Relaxed structures: Ge7Si3

The amount of Mn in Ge7Si3 was varied, by putting it in place of one Si atom (site 2 of 3) in cells of 30 and 20 atoms. In each cell the atoms and the lattice relaxed.

Ge7Si3 (R3m), relaxed in PBE (Quantum ESPRESSO):
{"group": "R3m", "cell": {"a": 4.004, "c": 49.008}, "sites": [["Ge", "3a", 0, 0, 0.1508], ["Ge", "3a", 0, 0, 0.3986], ["Ge", "3a", 0, 0, 0.5496], ["Ge", "3a", 0, 0, 0.6004], ["Ge", "3a", 0, 0, 0.7494], ["Ge", "3a", 0, 0, 0.8], ["Ge", "3a", 0, 0, 0.9512], ["Si", "3a", 0, 0, 0.0007], ["Si", "3a", 0, 0, 0.2002], ["Si", "3a", 0, 0, 0.349]]}

Mn substituting for Si (site 2 of 3) in Ge7Si3 (R3m), 11.1% Mn, spin-polarized, relaxed in PBE (Quantum ESPRESSO):
30
Lattice="6.0168 -3.4738 0.0278 6.0267 3.491 0.0139 -1.9494 1.1255 16.2561" pbc="T T T"
Ge 4.047 -0.02 2.336
Ge 0.04 -0.023 2.364
Ge 8.068 -0.003 2.35
Ge 2.052 -1.184 3.229
Ge 6.052 -1.169 3.23
Ge 4.048 2.308 3.216
Ge 2.033 -1.174 5.717
Ge 6.046 -1.164 5.722
Ge 4.041 2.311 5.708
Si 4.038 -2.331 6.506
Si 2.035 1.152 6.494
Si 6.046 1.153 6.508
Ge 4.028 -2.325 8.924
Ge 2.032 1.157 8.918
Ge 6.041 1.153 8.932
Ge 0.024 -0.014 9.756
Ge 4.029 -0.011 9.795
Ge 8.051 0.007 9.809
Ge 0.02 -0.011 12.229
Ge 4.005 -0.012 12.281
Ge 8.04 0.028 12.295
Ge 6.033 -1.168 13.114
Ge 4.038 2.324 13.101
Ge 1.992 -1.15 13.193
Si 6.074 -1.207 15.537
Si 4.092 2.308 15.523
Mn 2.079 -1.2 15.647
Si -1.89 1.091 16.208
Si 6.056 1.084 16.171
Si 2.099 1.178 16.157

Mn substituting for Si (site 2 of 3) in Ge7Si3 (R3m), 16.7% Mn, relaxed in PBE (Quantum ESPRESSO):
20
Lattice="-3.9753 0 0 1.9877 -3.4427 0 0 2.2951 31.9508" pbc="T T T"
Ge 0 0 2.415
Ge -1.988 -1.148 3.282
Ge -1.988 -1.148 5.77
Si 0 -2.295 6.566
Ge 0 -2.295 8.988
Ge 0 0 9.874
Ge 0 0 12.344
Ge -1.988 -1.148 13.416
Si 0 -2.295 15.317
Mn -1.988 -1.148 15.782
Ge -1.988 1.148 17.742
Ge 0 0 18.783
Ge 0 0 21.316
Si -1.988 -1.148 22.124
Ge -1.988 -1.148 24.541
Ge -1.988 1.148 25.416
Ge -1.988 1.148 27.896
Ge 0 0 28.766
Si 0 0 31.196
Si -1.988 -1.148 31.937
